Relaxed structures: Ti3TaNb2C6

Shear strain was applied to Ti3TaNb2C6 between [100] and [001]. The strain is the decrease of the right angle between them, in hundredths of a radian. Indices refer to the conventional cell of the ordered crystal (P2/m). Only the atoms relaxed in the strained cells.

Ti3TaNb2C6 (P2/m), +1.5% shear strain between [100] and [001], relaxed in r2SCAN (VASP):
{"group": "P2/m", "cell": {"a": 5.396, "b": 3.12, "c": 7.641, "beta": 90.78}, "sites": [["C", "1c", 0, 0, 0.5], ["C", "1h", 0.5, 0.5, 0.5], ["C", "2m", 0.3377, 0, 0.836], ["C", "2n", 0.1708, 0.5, 0.1665], ["Nb", "2n", 0.1706, 0.5, 0.6622], ["Ta", "1a", 0, 0, 0], ["Ti", "1e", 0.5, 0.5, 0], ["Ti", "2m", 0.3345, 0, 0.3306]]}

Ti3TaNb2C6 (P2/m), +1.5% shear strain between [100] and [001], relaxed in PBEsol (VASP):
{"group": "P2/m", "cell": {"a": 5.353, "b": 3.097, "c": 7.584, "beta": 90.82}, "sites": [["C", "1c", 0, 0, 0.5], ["C", "1h", 0.5, 0.5, 0.5], ["C", "2m", 0.3387, 0, 0.836], ["C", "2n", 0.1716, 0.5, 0.1673], ["Nb", "2n", 0.1703, 0.5, 0.6636], ["Ta", "1a", 0, 0, 0], ["Ti", "1e", 0.5, 0.5, 0], ["Ti", "2m", 0.3343, 0, 0.3315]]}

Ti3TaNb2C6 (P2/m), +3% shear strain between [100] and [001], relaxed in r2SCAN (VASP):
{"group": "P2/m", "cell": {"a": 5.397, "b": 3.12, "c": 7.641, "beta": 91.64}, "sites": [["C", "1c", 0, 0, 0.5], ["C", "1h", 0.5, 0.5, 0.5], ["C", "2m", 0.3375, 0, 0.8364], ["C", "2n", 0.1707, 0.5, 0.1668], ["Nb", "2n", 0.1712, 0.5, 0.6627], ["Ta", "1a", 0, 0, 0], ["Ti", "1e", 0.5, 0.5, 0], ["Ti", "2m", 0.3344, 0, 0.3311]]}

Ti3TaNb2C6 (P2/m), +3% shear strain between [100] and [001], relaxed in PBEsol (VASP):
{"group": "P2/m", "cell": {"a": 5.354, "b": 3.097, "c": 7.584, "beta": 91.68}, "sites": [["C", "1c", 0, 0, 0.5], ["C", "1h", 0.5, 0.5, 0.5], ["C", "2m", 0.3385, 0, 0.8363], ["C", "2n", 0.1714, 0.5, 0.1678], ["Nb", "2n", 0.1708, 0.5, 0.664], ["Ta", "1a", 0, 0, 0], ["Ti", "1e", 0.5, 0.5, 0], ["Ti", "2m", 0.3343, 0, 0.332]]}

Ti3TaNb2C6 (P2/m), +4.5% shear strain between [100] and [001], relaxed in r2SCAN (VASP):
{"group": "P2/m", "cell": {"a": 5.398, "b": 3.12, "c": 7.642, "beta": 92.5}, "sites": [["C", "1c", 0, 0, 0.5], ["C", "1h", 0.5, 0.5, 0.5], ["C", "2m", 0.3372, 0, 0.8367], ["C", "2n", 0.1705, 0.5, 0.1672], ["Nb", "2n", 0.1718, 0.5, 0.6632], ["Ta", "1a", 0, 0, 0], ["Ti", "1e", 0.5, 0.5, 0], ["Ti", "2m", 0.3342, 0, 0.3316]]}

Ti3TaNb2C6 (P2/m), +4.5% shear strain between [100] and [001], relaxed in PBEsol (VASP):
{"group": "P2/m", "cell": {"a": 5.354, "b": 3.097, "c": 7.585, "beta": 92.54}, "sites": [["C", "1c", 0, 0, 0.5], ["C", "1h", 0.5, 0.5, 0.5], ["C", "2m", 0.3382, 0, 0.8367], ["C", "2n", 0.1713, 0.5, 0.1682], ["Nb", "2n", 0.1713, 0.5, 0.6644], ["Ta", "1a", 0, 0, 0], ["Ti", "1e", 0.5, 0.5, 0], ["Ti", "2m", 0.3342, 0, 0.3325]]}
